FeAuNi (I4mm)

This crystal was modelled from FeRhNi (I4mm) by replacing Rh by Au.

Method
Structure relaxed by PBEsol in our DFT code. Also run on that structure: MN15-L (VASP). Relaxed separately: the hybrid HSE06 (our DFT code) and r2SCAN (VASP).

Computing times, on virtual CPUs of a shared AMD EPYC server
Method | k-points | One run
PBEsol (our DFT code) | 14×14×14 | 74 s on 1 CPU
MN15-L (VASP) | 14×14×14 | not given
r2SCAN (VASP) | 14×14×14 | not given
HSE06 (our DFT code) | 11×11×11 | 68 s on 8 CPUs
RPA@PBEsol (VASP) | n/a | not given
PBEsol+DMFT (w2dynamics) | 20×20×20 | not given
One run is the wall time to compute the 3-atom cell from scratch, at fixed geometry with those k-points, plus any analysis of its bands, orbitals and charges, which differs between methods. The RPA's time for a cell covers about twenty starts of its program, on the primitive cell and several k-meshes, which count as one run. DMFT's k-points and times are for primitive cells, which can have fewer atoms, and one run covers its bands and all the iterations of its loop.

HSE06 tends to make a metal's bands too wide and its moments too large, so a GGA is often nearer to measurement. MN15-L is a nonseparable meta-GGA of the Minnesota family, fitted mostly to molecules. The density of states is a broadened average over interpolated bands, and can be 20% or more from the value at the Fermi level itself. Bulk FeAuNi was computed with parallel spins. At its relaxed geometry under PBEsol, one antiparallel start ends within 15 meV per magnetic atom, so the true order is left open.

Structure
The crystal is tetragonal (I4mm). Its primitive cell in POSCAR format:
FeAuNi
1.0
0 -2.6892 0
-2.6892 0 0
1.3446 -1.3446 -5.4014
Fe Ni Au
1 1 1
Direct
0.9919 0.0081 0.0163
0.3513 0.6487 0.2975
0.673 0.327 0.6541

Properties
Formation energy (eV/atom): PBEsol gives 0.087, HSE06 gives −0.054
Spin moment per atom (μB): PBEsol gives 1.12, HSE06 gives 1.37, MN15-L gives 1.29, r2SCAN gives 1.26
Volume per atom (Å³): PBEsol gives 13.02, HSE06 gives 14.17, r2SCAN gives 13.49
Bulk modulus (GPa): PBEsol gives 189, HSE06 gives 126, r2SCAN gives 173
Density of states at E_F (states/eV per atom): PBEsol gives 0.98, HSE06 gives 0.30, MN15-L gives 0.79, r2SCAN gives 0.82
Shear modulus (GPa): PBEsol gives 62, HSE06 gives 50, r2SCAN gives 48

It has no band gap in PBEsol, and the states at the Fermi level are mainly Fe d and Ni d. It has none in HSE06 either. r2SCAN in our DFT code has no result, as it relaxes the parent to another structure. The hybrid HSE12s in our DFT code has no result, as it relaxes the parent to another structure. Dynamical mean-field theory (PBEsol+DMFT in w2dynamics; U = 6.6 eV and J = 0.82 eV on Fe d; U = 8.5 eV and J = 0.93 eV on Ni d) describes the paramagnet at 600 K. Such results depend on U and J. The paramagnet is a bad metal, in which d electrons of Fe scatter too strongly to form quasiparticles, so it has no mass enhancement. It has unscreened d moments of up to 2.5 μB.

Stability
At 0 K, PBEsol finds no imaginary vibration at the zone centre. In PBEsol it is unstable against its elements. The RPA's numerical error is about 5 meV per atom in a crystal with a clear gap and 15 in one without (40 in a magnetic metal), or at times three times that, so it doesn't resolve smaller differences. Its formation energies count from magnetic elements whose own energies can be 0.1 to 0.2 eV per atom off. In RPA@PBEsol (VASP), at the PBEsol geometry and so with some strain energy, this crystal's formation energy from the elements is 0.054 eV/atom.